Relaxed structures: TaN

Biaxial strain was applied to TaN in the (0001) plane. Positive strain is tensile. The atoms and the rest of the lattice relaxed, so that the only stress is the imposed one.

TaN (P63/mmc), relaxed in AM05 (Quantum ESPRESSO):
{"group": "P6_3/mmc", "cell": {"a": 2.888, "c": 5.861}, "sites": [["N", "2c", "1/3", "2/3", 0.25], ["Ta", "2a", 0, 0, 0]]}

TaN (P63/mmc), -1.5% biaxial strain in the (0001) plane, relaxed in r2SCAN (VASP):
{"group": "P6_3/mmc", "cell": {"a": 2.863, "c": 5.935}, "sites": [["N", "2c", "1/3", "2/3", 0.25], ["Ta", "2a", 0, 0, 0]]}

TaN (P63/mmc), -1.5% biaxial strain in the (0001) plane, relaxed in PBEsol (VASP):
{"group": "P6_3/mmc", "cell": {"a": 2.849, "c": 5.899}, "sites": [["N", "2c", "1/3", "2/3", 0.25], ["Ta", "2a", 0, 0, 0]]}

TaN (P63/mmc), -1.5% biaxial strain in the (0001) plane, relaxed in AM05 (Quantum ESPRESSO):
{"group": "P6_3/mmc", "cell": {"a": 2.844, "c": 5.893}, "sites": [["N", "2c", "1/3", "2/3", 0.25], ["Ta", "2a", 0, 0, 0]]}

TaN (P63/mmc), -1.5% biaxial strain in the (0001) plane, relaxed in r2SCAN+rVV10 (VASP):
{"group": "P6_3/mmc", "cell": {"a": 2.858, "c": 5.929}, "sites": [["N", "2c", "1/3", "2/3", 0.25], ["Ta", "2a", 0, 0, 0]]}

TaN (P63/mmc), -1.5% biaxial strain in the (0001) plane, relaxed in optB88-vdW (CP2K):
{"group": "P6_3/mmc", "cell": {"a": 2.868, "c": 5.921}, "sites": [["N", "2c", "1/3", "2/3", 0.25], ["Ta", "2a", 0, 0, 0]]}

TaN (P63/mmc), -3% biaxial strain in the (0001) plane, relaxed in r2SCAN (VASP):
{"group": "P6_3/mmc", "cell": {"a": 2.82, "c": 5.967}, "sites": [["N", "2c", "1/3", "2/3", 0.25], ["Ta", "2a", 0, 0, 0]]}

TaN (P63/mmc), -3% biaxial strain in the (0001) plane, relaxed in PBEsol (VASP):
{"group": "P6_3/mmc", "cell": {"a": 2.806, "c": 5.933}, "sites": [["N", "2c", "1/3", "2/3", 0.25], ["Ta", "2a", 0, 0, 0]]}

TaN (P63/mmc), -3% biaxial strain in the (0001) plane, relaxed in AM05 (Quantum ESPRESSO):
{"group": "P6_3/mmc", "cell": {"a": 2.801, "c": 5.926}, "sites": [["N", "2c", "1/3", "2/3", 0.25], ["Ta", "2a", 0, 0, 0]]}

TaN (P63/mmc), -3% biaxial strain in the (0001) plane, relaxed in r2SCAN+rVV10 (VASP):
{"group": "P6_3/mmc", "cell": {"a": 2.815, "c": 5.962}, "sites": [["N", "2c", "1/3", "2/3", 0.25], ["Ta", "2a", 0, 0, 0]]}

TaN (P63/mmc), -3% biaxial strain in the (0001) plane, relaxed in optB88-vdW (CP2K):
{"group": "P6_3/mmc", "cell": {"a": 2.824, "c": 5.953}, "sites": [["N", "2c", "1/3", "2/3", 0.25], ["Ta", "2a", 0, 0, 0]]}

TaN (P63/mmc), -4.5% biaxial strain in the (0001) plane, relaxed in r2SCAN (VASP):
{"group": "P6_3/mmc", "cell": {"a": 2.776, "c": 6.0}, "sites": [["N", "2c", "1/3", "2/3", 0.25], ["Ta", "2a", 0, 0, 0]]}

TaN (P63/mmc), -4.5% biaxial strain in the (0001) plane, relaxed in PBEsol (VASP):
{"group": "P6_3/mmc", "cell": {"a": 2.762, "c": 5.968}, "sites": [["N", "2c", "1/3", "2/3", 0.25], ["Ta", "2a", 0, 0, 0]]}

TaN (P63/mmc), -4.5% biaxial strain in the (0001) plane, relaxed in AM05 (Quantum ESPRESSO):
{"group": "P6_3/mmc", "cell": {"a": 2.758, "c": 5.959}, "sites": [["N", "2c", "1/3", "2/3", 0.25], ["Ta", "2a", 0, 0, 0]]}

TaN (P63/mmc), -4.5% biaxial strain in the (0001) plane, relaxed in r2SCAN+rVV10 (VASP):
{"group": "P6_3/mmc", "cell": {"a": 2.771, "c": 5.996}, "sites": [["N", "2c", "1/3", "2/3", 0.25], ["Ta", "2a", 0, 0, 0]]}

TaN (P63/mmc), -4.5% biaxial strain in the (0001) plane, relaxed in optB88-vdW (CP2K):
{"group": "P6_3/mmc", "cell": {"a": 2.78, "c": 5.984}, "sites": [["N", "2c", "1/3", "2/3", 0.25], ["Ta", "2a", 0, 0, 0]]}

TaN (P63/mmc), -4.5% biaxial strain in the (0001) plane, other dimensions held, relaxed in r2SCAN (VASP):
{"group": "P6_3/mmc", "cell": {"a": 2.776, "c": 5.901}, "sites": [["N", "2c", "1/3", "2/3", 0.25], ["Ta", "2a", 0, 0, 0]]}

TaN (P63/mmc), -4.5% biaxial strain in the (0001) plane, other dimensions held, relaxed in PBEsol (VASP):
{"group": "P6_3/mmc", "cell": {"a": 2.762, "c": 5.864}, "sites": [["N", "2c", "1/3", "2/3", 0.25], ["Ta", "2a", 0, 0, 0]]}

TaN (P63/mmc), -4.5% biaxial strain in the (0001) plane, other dimensions held, relaxed in AM05 (Quantum ESPRESSO):
{"group": "P6_3/mmc", "cell": {"a": 2.758, "c": 5.861}, "sites": [["N", "2c", "1/3", "2/3", 0.25], ["Ta", "2a", 0, 0, 0]]}

TaN (P63/mmc), -4.5% biaxial strain in the (0001) plane, other dimensions held, relaxed in r2SCAN+rVV10 (VASP):
{"group": "P6_3/mmc", "cell": {"a": 2.771, "c": 5.896}, "sites": [["N", "2c", "1/3", "2/3", 0.25], ["Ta", "2a", 0, 0, 0]]}

TaN (P63/mmc), -4.5% biaxial strain in the (0001) plane, other dimensions held, relaxed in optB88-vdW (CP2K):
{"group": "P6_3/mmc", "cell": {"a": 2.78, "c": 5.889}, "sites": [["N", "2c", "1/3", "2/3", 0.25], ["Ta", "2a", 0, 0, 0]]}
